Relaxed structures: W4Pt5Cu

Films of W4Pt5Cu were cut with (110) or (101) faces. Each has the bulk's composition, and bare surfaces. Indices refer to the conventional cell of the ordered crystal (P4/mmm). On the tetragonal axes of the simpler crystal in which Cu and W aren't told apart, (110) is of the type {110} and (101) is of the type {501}. The in-plane lattice was held at the bulk's, and all atoms relaxed.

W4Pt5Cu (P4/mmm), relaxed in PBEsol:
{"group": "P4/mmm", "cell": {"a": 2.729, "c": 19.775}, "sites": [["Cu", "1b", 0, 0, 0.5], ["Pt", "1c", 0.5, 0.5, 0], ["Pt", "2h", 0.5, 0.5, 0.2061], ["Pt", "2h", 0.5, 0.5, 0.4066], ["W", "2g", 0, 0, 0.1031], ["W", "2g", 0, 0, 0.3101]]}

The (110) surface of W4Pt5Cu (P4/mmm), 7.7 Å film, relaxed in r2SCAN:
40
Lattice="19.9263 0 0 0 3.8703 0 0 0 18.7897" pbc="T T F"
Pt 8.025 0 6.469
Pt 11.901 0 6.469
Pt 0 0 6.57
Pt 4.087 0 6.575
Pt 15.84 0 6.575
W 2.054 1.935 6.565
W 6.122 1.935 6.56
Cu 9.963 1.935 6.568
W 13.805 1.935 6.56
W 17.873 1.935 6.565
W 2.045 0 8.28
W 6.127 0 8.305
W 13.799 0 8.305
W 17.882 0 8.28
Cu 9.963 0 8.369
Pt 4.082 1.935 8.449
Pt 8.068 1.935 8.432
Pt 11.858 1.935 8.432
Pt 15.845 1.935 8.449
Pt 0 1.935 8.451
Pt 0 0 10.338
Pt 4.082 0 10.34
Pt 15.845 0 10.34
Pt 8.068 0 10.358
Pt 11.858 0 10.358
Cu 9.963 1.935 10.421
W 2.045 1.935 10.509
W 6.127 1.935 10.485
W 13.799 1.935 10.485
W 17.882 1.935 10.509
W 2.054 0 12.225
W 6.122 0 12.23
Cu 9.963 0 12.221
W 13.805 0 12.23
W 17.873 0 12.225
Pt 0 1.935 12.22
Pt 4.087 1.935 12.214
Pt 15.84 1.935 12.214
Pt 8.025 1.935 12.321
Pt 11.901 1.935 12.321

The (110) surface of W4Pt5Cu (P4/mmm), 7.7 Å film, relaxed in PBEsol:
40
Lattice="19.7749 0 0 0 3.8598 0 0 0 18.7897" pbc="T T F"
Pt 7.982 0 6.491
Pt 11.793 0 6.491
Pt 0 0 6.584
Pt 4.058 0 6.588
Pt 15.717 0 6.588
W 2.039 1.93 6.572
W 6.085 1.93 6.568
Cu 9.887 1.93 6.57
W 13.69 1.93 6.568
W 17.736 1.93 6.572
W 2.03 0 8.297
W 6.083 0 8.322
W 13.691 0 8.322
W 17.745 0 8.297
Cu 9.887 0 8.383
Pt 8.011 1.93 8.437
Pt 11.764 1.93 8.437
Pt 0 1.93 8.455
Pt 4.053 1.93 8.453
Pt 15.721 1.93 8.453
Pt 0 0 10.335
Pt 4.053 0 10.337
Pt 15.721 0 10.337
Pt 8.011 0 10.353
Pt 11.764 0 10.353
Cu 9.887 1.93 10.407
W 2.03 1.93 10.493
W 6.083 1.93 10.468
W 13.691 1.93 10.468
W 17.745 1.93 10.493
W 2.039 0 12.218
W 6.085 0 12.222
Cu 9.887 0 12.22
W 13.69 0 12.222
W 17.736 0 12.218
Pt 0 1.93 12.206
Pt 4.058 1.93 12.201
Pt 15.717 1.93 12.201
Pt 7.982 1.93 12.299
Pt 11.793 1.93 12.299

The (101) surface of W4Pt5Cu (P4/mmm), 10.8 Å film, relaxed in r2SCAN:
40
Lattice="20.1134 0 0 0 2.7367 0 0 0 23.3099" pbc="T T F"
W 1.791 0 6.591
Pt 12.132 1.368 6.621
W 6.062 0 7.112
Pt 15.841 1.368 7.075
Cu 9.998 0 7.628
Pt 19.855 1.368 7.603
Pt 3.813 1.368 7.783
W 13.782 0 8.218
Pt 7.888 1.368 8.434
W 17.584 0 8.641
W 1.599 0 9.089
Pt 11.598 1.368 9.279
W 5.748 0 9.601
Pt 15.45 1.368 10.017
Cu 9.497 0 10.281
Pt 19.519 1.368 10.328
Pt 3.508 1.368 10.63
W 13.276 0 10.87
W 17.366 0 11.339
Pt 7.433 1.368 11.297
W 1.244 0 11.971
Pt 11.177 1.368 12.013
W 5.333 0 12.44
Pt 15.102 1.368 12.68
Cu 9.112 0 13.029
Pt 19.204 1.368 12.982
Pt 3.16 1.368 13.293
W 12.861 0 13.708
Pt 7.012 1.368 14.031
W 17.011 0 14.221
W 1.026 0 14.669
Pt 10.722 1.368 14.876
W 4.827 0 15.092
Pt 14.796 1.368 15.527
Cu 8.611 0 15.682
Pt 18.868 1.368 15.707
W 12.548 0 16.197
Pt 2.768 1.368 16.235
W 16.818 0 16.719
Pt 6.478 1.368 16.689

The (101) surface of W4Pt5Cu (P4/mmm), 10.8 Å film, relaxed in PBEsol:
40
Lattice="19.9624 0 0 0 2.7293 0 0 0 23.3099" pbc="T T F"
W 1.797 0 6.61
Pt 12.03 1.365 6.639
W 6.018 0 7.131
Pt 15.727 1.365 7.094
Cu 9.925 0 7.64
Pt 19.718 1.365 7.618
Pt 3.791 1.365 7.831
W 13.679 0 8.217
Pt 7.831 1.365 8.459
W 17.462 0 8.652
W 1.588 0 9.108
Pt 11.518 1.365 9.285
W 5.711 0 9.62
Pt 15.335 1.365 10.006
Cu 9.431 0 10.281
Pt 19.363 1.365 10.33
Pt 3.476 1.365 10.657
W 13.173 0 10.882
Pt 7.388 1.365 11.306
W 17.228 0 11.353
W 1.242 0 11.956
Pt 11.082 1.365 12.004
W 5.297 0 12.428
Pt 14.994 1.365 12.653
Cu 9.039 0 13.029
Pt 19.069 1.365 12.98
Pt 3.134 1.365 13.304
W 12.759 0 13.69
Pt 6.952 1.365 14.024
W 16.881 0 14.201
W 1.008 0 14.658
Pt 10.639 1.365 14.851
W 4.791 0 15.093
Pt 14.679 1.365 15.479
Cu 8.545 0 15.67
Pt 18.715 1.365 15.692
W 12.452 0 16.179
Pt 2.743 1.365 16.216
W 16.672 0 16.7
Pt 6.44 1.365 16.671
